Relaxed structures: Ge2STe

Biaxial strain was applied to Ge2STe in the (0001) plane. Positive strain is tensile. The atoms and the rest of the lattice relaxed, so that the only stress is the imposed one.

Ge2STe (R3m), relaxed in LDA (CP2K):
{"group": "R3m", "cell": {"a": 3.948, "c": 19.798}, "sites": [["Ge", "3a", 0, 0, 0.5103], ["Ge", "3a", 0, 0, 0.9925], ["S", "3a", 0, 0, 0.2369], ["Te", "3a", 0, 0, 0.7392]]}

Ge2STe (R3m), -0.75% biaxial strain in the (0001) plane, relaxed in rev-vdW-DF2 (Quantum ESPRESSO):
{"group": "R3m", "cell": {"a": 3.982, "c": 20.695}, "sites": [["Ge", "3a", 0, 0, 0.0054], ["Ge", "3a", 0, 0, 0.4893], ["S", "3a", 0, 0, 0.7649], ["Te", "3a", 0, 0, 0.2615]]}

Ge2STe (R3m), -0.75% biaxial strain in the (0001) plane, relaxed in LDA (CP2K):
{"group": "R3m", "cell": {"a": 3.918, "c": 19.958}, "sites": [["Ge", "3a", 0, 0, 0.0072], ["Ge", "3a", 0, 0, 0.4896], ["S", "3a", 0, 0, 0.7633], ["Te", "3a", 0, 0, 0.2609]]}

Ge2STe (R3m), +0.75% biaxial strain in the (0001) plane, relaxed in rev-vdW-DF2 (Quantum ESPRESSO):
{"group": "R3m", "cell": {"a": 4.042, "c": 20.331}, "sites": [["Ge", "3a", 0, 0, 0.5107], ["Ge", "3a", 0, 0, 0.994], ["S", "3a", 0, 0, 0.2356], ["Te", "3a", 0, 0, 0.7387]]}

Ge2STe (R3m), +0.75% biaxial strain in the (0001) plane, relaxed in LDA (CP2K):
{"group": "R3m", "cell": {"a": 3.977, "c": 19.647}, "sites": [["Ge", "3a", 0, 0, 0.0077], ["Ge", "3a", 0, 0, 0.4897], ["S", "3a", 0, 0, 0.7629], ["Te", "3a", 0, 0, 0.2607]]}

Ge2STe (R3m), +1.5% biaxial strain in the (0001) plane, relaxed in rev-vdW-DF2 (Quantum ESPRESSO):
{"group": "R3m", "cell": {"a": 4.072, "c": 20.155}, "sites": [["Ge", "3a", 0, 0, 0.5107], ["Ge", "3a", 0, 0, 0.9937], ["S", "3a", 0, 0, 0.2358], ["Te", "3a", 0, 0, 0.7388]]}

Ge2STe (R3m), +1.5% biaxial strain in the (0001) plane, relaxed in LDA (CP2K):
{"group": "R3m", "cell": {"a": 4.007, "c": 19.498}, "sites": [["Ge", "3a", 0, 0, 0.008], ["Ge", "3a", 0, 0, 0.4897], ["S", "3a", 0, 0, 0.7627], ["Te", "3a", 0, 0, 0.2606]]}

Ge2STe (R3m), +1.5% biaxial strain in the (0001) plane, other dimensions held, relaxed in rev-vdW-DF2 (Quantum ESPRESSO):
{"group": "R3m", "cell": {"a": 4.072, "c": 20.509}, "sites": [["Ge", "3a", 0, 0, 0.5113], ["Ge", "3a", 0, 0, 0.9948], ["S", "3a", 0, 0, 0.2348], ["Te", "3a", 0, 0, 0.7381]]}

Ge2STe (R3m), +1.5% biaxial strain in the (0001) plane, other dimensions held, relaxed in LDA (CP2K):
{"group": "R3m", "cell": {"a": 4.007, "c": 19.8}, "sites": [["Ge", "3a", 0, 0, 0.0071], ["Ge", "3a", 0, 0, 0.4892], ["S", "3a", 0, 0, 0.7635], ["Te", "3a", 0, 0, 0.2612]]}
